Crystal record: Sr3Ru2S7 (I4/mmm)

Sr3Ru2S7 was derived from Sr3Ru2O7 (I4/mmm) by replacing O by S.

How was it computed?
The geometry is from r2SCAN (VASP, 520 eV cutoff) under symmetry constraints. Values from PBEsol (VASP) and the machine-learned potential MACE-MPA-0 follow a separate relaxation.

Computing times, on virtual CPUs of a shared Intel Xeon server
Method | k-points | One run
r2SCAN (VASP) | 7×7×7 | 2.9 min on 6 CPUs
PBEsol (VASP) | 7×7×7 | 2 min on 4 CPUs
MACE-MPA-0 | n/a | under 1 s on 1 CPU
One run is the wall time to compute the 12-atom cell from scratch, at fixed geometry with those k-points, plus any analysis of its bands, orbitals and charges, which differs between methods.

A machine-learned potential finds that this structure, once disturbed, distorts and gains at least 135 meV per atom. The formation energy's elemental references include the S8 molecule. The density of states is a broadened average over interpolated bands, and can be 20% or more from the value at the Fermi level itself.

Where are the atoms?
data_Sr3Ru2S7
_symmetry_space_group_name_H-M 'I4/mmm'
_symmetry_Int_Tables_number 139
_cell_length_a 4.481
_cell_length_b 4.481
_cell_length_c 25.803
_cell_angle_alpha 90
_cell_angle_beta 90
_cell_angle_gamma 90
loop_
_atom_site_label
_atom_site_fract_x
_atom_site_fract_y
_atom_site_fract_z
S1 0 0 0.5
S2 0 0 0.2974
S3 0 0.5 0.0908
Sr1 0 0 0
Sr2 0 0 0.1807
Ru1 0 0 0.3869

What is known of its stability?
At 0 K, MACE-MPA-0 finds it unstable, with imaginary vibration in a supercell of 48 atoms (down to 114i cm⁻¹).

What does the calculation predict?
Formation energy (eV/atom): r2SCAN gives −1.172, PBEsol gives −1.048, MACE-MPA-0 gives −1.006
Volume per atom (Å³): r2SCAN gives 21.59, PBEsol gives 20.66, MACE-MPA-0 gives 21.73
Bulk modulus (GPa): MACE-MPA-0 gives 65
Density of states within 0.4 eV of E_F (states/eV per atom): r2SCAN gives 0.83, PBEsol gives 0.80

It has no band gap in r2SCAN, and the states at the Fermi level are mainly Ru d and S p.